Trigonal Cu2TaNbO6 from first principles

This crystal was derived from LiTaO3 (R3c) by replacing 50% of the Ta by Nb in an ordered pattern, then replacing Li by Cu.

We optimised the atoms and lattice with plane-wave PBE in VASP, keeping the symmetry. We then ran the hybrid PBE0 (VASP) on the result. For comparison we relaxed it with the machine-learned potential MACE-MPA-0.

Computing times, on virtual CPUs of a shared server
Method | k-points | One run
PBE (VASP) | 6×6×6 | 3.2 min on 1 CPU
PBE0 (VASP) | 3×3×3 | 8.8 min on 4 CPUs
MACE-MPA-0 | n/a | under 1 s on 1 CPU
One run is the wall time to compute the 10-atom cell from scratch, at fixed geometry with those k-points, plus any analysis of its bands, orbitals and charges, which differs between methods.

The relaxed crystal lies within 0.1 Å of the higher symmetry R-3. In a test of crystals so near a higher symmetry, about one in twenty had stopped over 1 meV per atom short of its minimum. The PBE0 k-mesh misses a band edge, which was reached by a step of 0.22 eV along the PBE bands. In PBE, the valence edge lies off the points of symmetry and was only roughly located, which at times puts the hole mass 10% or more off.

Property | Method and value
Band gap (eV) | PBE gives 0.50, PBE0 gives 2.31
Formation energy (eV/atom) | PBE gives −1.968, MACE-MPA-0 gives −2.047
Volume per atom (Å³) | PBE gives 11.30, MACE-MPA-0 gives 11.48
Harmonic-mean electron mass (m_e) | PBE gives 0.571
Harmonic-mean hole mass (m_e) | PBE gives 2.17

In PBE the valence edge is mainly Cu d; the conduction edge is mainly Nb d and Ta d.

At 0 K, MACE-MPA-0 finds it unstable, with imaginary vibration at the zone centre (down to 38i cm⁻¹).

The crystal is trigonal (R3). Its primitive cell in POSCAR format:
Cu2TaNbO6
1.0
2.6109 1.5074 4.7866
-2.6109 1.5074 4.7866
0 -3.0149 4.7866
Cu O Nb Ta
2 6 1 1
Direct
0.2476 0.2476 0.2476
0.7472 0.7472 0.7472
0.8636 0.6312 0.247
0.3639 0.7476 0.1315
0.7476 0.1315 0.3639
0.1315 0.3639 0.7476
0.247 0.8636 0.6312
0.6312 0.247 0.8636
0.9984 0.9984 0.9984
0.4984 0.4984 0.4984

Ta has 6 O at 2.01 to 2.02 Å; Nb has 6 O at 2.01 to 2.03 Å; Cu has 3 O at 2.00 Å.